Relaxed structures: La2AuGe3Si3

Hydrostatic pressure was applied to La2AuGe3Si3. The atoms and the lattice relaxed at each pressure.

La2AuGe3Si3 (Amm2), at 1 GPa, relaxed in PBEsol (VASP):
{"group": "Amm2", "cell": {"a": 4.149, "b": 4.036, "c": 22.329}, "sites": [["Au", "2b", 0.5, 0, 0.7802], ["Ge", "2a", 0, 0, 0.7094], ["Ge", "2b", 0.5, 0, 0.0997], ["Ge", "2b", 0.5, 0, 0.2095], ["La", "2a", 0, 0, 0.3367], ["La", "2a", 0, 0, 0.9971], ["Si", "2a", 0, 0, 0.6012], ["Si", "2b", 0.5, 0, 0.4462], ["Si", "2b", 0.5, 0, 0.889]]}

La2AuGe3Si3 (Amm2), at 2 GPa, relaxed in PBEsol (VASP):
{"group": "Amm2", "cell": {"a": 4.131, "b": 4.02, "c": 22.271}, "sites": [["Au", "2b", 0.5, 0, 0.7802], ["Ge", "2a", 0, 0, 0.7092], ["Ge", "2b", 0.5, 0, 0.0995], ["Ge", "2b", 0.5, 0, 0.2093], ["La", "2a", 0, 0, 0.3369], ["La", "2a", 0, 0, 0.9971], ["Si", "2a", 0, 0, 0.601], ["Si", "2b", 0.5, 0, 0.4466], ["Si", "2b", 0.5, 0, 0.8892]]}

La2AuGe3Si3 (Amm2), at 4 GPa, relaxed in PBEsol (VASP):
{"group": "Amm2", "cell": {"a": 4.096, "b": 3.992, "c": 22.165}, "sites": [["Au", "2b", 0.5, 0, 0.7804], ["Ge", "2a", 0, 0, 0.7089], ["Ge", "2b", 0.5, 0, 0.0992], ["Ge", "2b", 0.5, 0, 0.2089], ["La", "2a", 0, 0, 0.3372], ["La", "2a", 0, 0, 0.9971], ["Si", "2a", 0, 0, 0.6007], ["Si", "2b", 0.5, 0, 0.4471], ["Si", "2b", 0.5, 0, 0.8895]]}
